Relaxed structures: Zr4Cr3N7

A uniaxial stress strained Zr4Cr3N7 along [100]. Positive strain is tensile. Indices refer to the conventional cell of the ordered crystal (C2/m). On the cubic axes of the simpler crystal in which Cr and Zr aren't told apart, [100] is of the type <210>. The atoms and the rest of the lattice relaxed, so that the only stress is the imposed one.

Zr4Cr3N7 (C2/m), -1% uniaxial strain along [100], spin-polarized, relaxed in PBEsol (VASP):
{"group": "C2/m", "cell": {"a": 9.583, "b": 4.45, "c": 6.993, "beta": 98.21}, "sites": [["Cr", "2b", 0, 0.5, 0], ["Cr", "4i", 0.1443, 0.5, 0.4249], ["N", "2a", 0, 0, 0], ["N", "4i", 0.0627, 0.5, 0.7064], ["N", "4i", 0.1513, 0, 0.4334], ["N", "4i", 0.2065, 0.5, 0.1458], ["Zr", "4i", 0.0695, 0, 0.7083], ["Zr", "4i", 0.2163, 0, 0.1499]]}

Zr4Cr3N7 (C2/m), -2% uniaxial strain along [100], spin-polarized, relaxed in PBEsol (VASP):
{"group": "C2/m", "cell": {"a": 9.487, "b": 4.456, "c": 7.01, "beta": 97.82}, "sites": [["Cr", "2b", 0, 0.5, 0], ["Cr", "4i", 0.1443, 0.5, 0.4247], ["N", "2a", 0, 0, 0], ["N", "4i", 0.0624, 0.5, 0.706], ["N", "4i", 0.1514, 0, 0.4331], ["N", "4i", 0.2062, 0.5, 0.1458], ["Zr", "4i", 0.0699, 0, 0.7079], ["Zr", "4i", 0.2168, 0, 0.149]]}

Zr4Cr3N7 (C2/m), -3% uniaxial strain along [100], spin-polarized, relaxed in PBEsol (VASP):
{"group": "C2/m", "cell": {"a": 9.39, "b": 4.46, "c": 7.028, "beta": 97.41}, "sites": [["Cr", "2b", 0, 0.5, 0], ["Cr", "4i", 0.1442, 0.5, 0.4245], ["N", "2a", 0, 0, 0], ["N", "4i", 0.0622, 0.5, 0.7056], ["N", "4i", 0.1516, 0, 0.4328], ["N", "4i", 0.2059, 0.5, 0.1459], ["Zr", "4i", 0.0702, 0, 0.7074], ["Zr", "4i", 0.2173, 0, 0.1482]]}

Zr4Cr3N7 (C2/m), -3% uniaxial strain along [100], other dimensions held, spin-polarized, relaxed in PBEsol (VASP):
{"group": "C2/m", "cell": {"a": 9.39, "b": 4.443, "c": 6.973, "beta": 98.32}, "sites": [["Cr", "2b", 0, 0.5, 0], ["Cr", "4i", 0.1445, 0.5, 0.4249], ["N", "2a", 0, 0, 0], ["N", "4i", 0.0617, 0.5, 0.7057], ["N", "4i", 0.1519, 0, 0.4333], ["N", "4i", 0.2057, 0.5, 0.1458], ["Zr", "4i", 0.0697, 0, 0.7081], ["Zr", "4i", 0.2173, 0, 0.1489]]}
